Computed properties of Co2Ni2CuAl5 (P2/m)

The starting structure is that of NiAl (Pm-3m), with 1/5 of the Ni replaced by Cu and 2/5 of the Ni replaced by Co in one ordered arrangement.

The geometry is from r2SCAN (VASP, 500 eV cutoff) under symmetry constraints. Values from the machine-learned potential SevenNet-l3i5 follow a separate relaxation.

Computing times, on virtual CPUs of a shared Intel Xeon server
Method | k-points | One run
r2SCAN (VASP) | 5×11×5 | not given
r2SCAN (GPAW) | 5×11×5 | 5 min on 8 CPUs
r2SCAN+rVV10 (VASP) | 5×11×5 | not given
SevenNet-l3i5 | n/a | under 1 s on 1 CPU
One run is the wall time to compute the 10-atom cell from scratch, at fixed geometry with those k-points, plus any analysis of its bands, orbitals and charges, which differs between methods.

The properties listed below are for a state with no moment on Co or Ni. The density of states is a broadened average over interpolated bands, and can be 20% or more from the value at the Fermi level itself.

{"space_group": "P2/m (No. 10)", "abc_angstrom": [6.404, 2.823, 6.503], "angles": [90, 90.9, 90], "sites": [["Al", "2n", 0.0997, 0.5, 0.3113], ["Al", "2n", 0.6923, 0.5, 0.1042], ["Al", "1h", 0.5, 0.5, 0.5], ["Co", "2m", 0.2006, 0, 0.6038], ["Ni", "2m", 0.396, 0, 0.2041], ["Cu", "1a", 0, 0, 0]]}

At 0 K, SevenNet-l3i5 finds no imaginary vibration in a supercell of 20 atoms.

Property | Method and value
Formation energy (eV/atom) | r2SCAN gives −0.544, SevenNet-l3i5 gives −0.586
Volume per atom (Å³) | r2SCAN gives 11.75, SevenNet-l3i5 gives 12.10
Bulk modulus (GPa) | SevenNet-l3i5 gives 156
Density of states at E_F (states/eV per atom) | r2SCAN gives 0.45

It has no band gap in r2SCAN, and the states at the Fermi level are mainly Co d and Ni d. The force field EAM disagrees on the bulk modulus, giving 99 GPa.